Relaxed structures: Rb2MnTe2

Biaxial strain was applied to Rb2MnTe2 in the (001) plane. Positive strain is tensile. The atoms and the rest of the lattice relaxed, so that the only stress is the imposed one.

Rb2MnTe2 (Ibam), spin-polarized, relaxed in PBEsol (GPAW):
{"group": "Ibam", "cell": {"a": 7.545, "b": 14.53, "c": 6.988}, "sites": [["Mn", "4a", 0, 0, 0.25], ["Rb", "8j", 0.1767, 0.3563, 0.5], ["Te", "8j", 0.1897, 0.1042, 0.5]]}

Rb2MnTe2 (Ibam), -0.75% biaxial strain in the (001) plane, spin-polarized, relaxed in PBEsol (GPAW):
{"group": "Ibam", "cell": {"a": 7.493, "b": 14.421, "c": 7.015}, "sites": [["Mn", "4a", 0, 0, 0.25], ["Rb", "8j", 0.1764, 0.3563, 0.5], ["Te", "8j", 0.1902, 0.1046, 0.5]]}

Rb2MnTe2 (Ibam), -1.5% biaxial strain in the (001) plane, spin-polarized, relaxed in PBEsol (GPAW):
{"group": "Ibam", "cell": {"a": 7.437, "b": 14.312, "c": 7.045}, "sites": [["Mn", "4a", 0, 0, 0.25], ["Rb", "8j", 0.1763, 0.3563, 0.5], ["Te", "8j", 0.1907, 0.1049, 0.5]]}

Rb2MnTe2 (Ibam), -2.25% biaxial strain in the (001) plane, spin-polarized, relaxed in PBEsol (GPAW):
{"group": "Ibam", "cell": {"a": 7.38, "b": 14.203, "c": 7.075}, "sites": [["Mn", "4a", 0, 0, 0.25], ["Rb", "8j", 0.1763, 0.3562, 0.5], ["Te", "8j", 0.1911, 0.1052, 0.5]]}

Rb2MnTe2 (Ibam), -2.25% biaxial strain in the (001) plane, other dimensions held, spin-polarized, relaxed in PBEsol (GPAW):
{"group": "Ibam", "cell": {"a": 7.38, "b": 14.203, "c": 6.99}, "sites": [["Mn", "4a", 0, 0, 0.25], ["Rb", "8j", 0.1758, 0.3563, 0.5], ["Te", "8j", 0.192, 0.1057, 0.5]]}
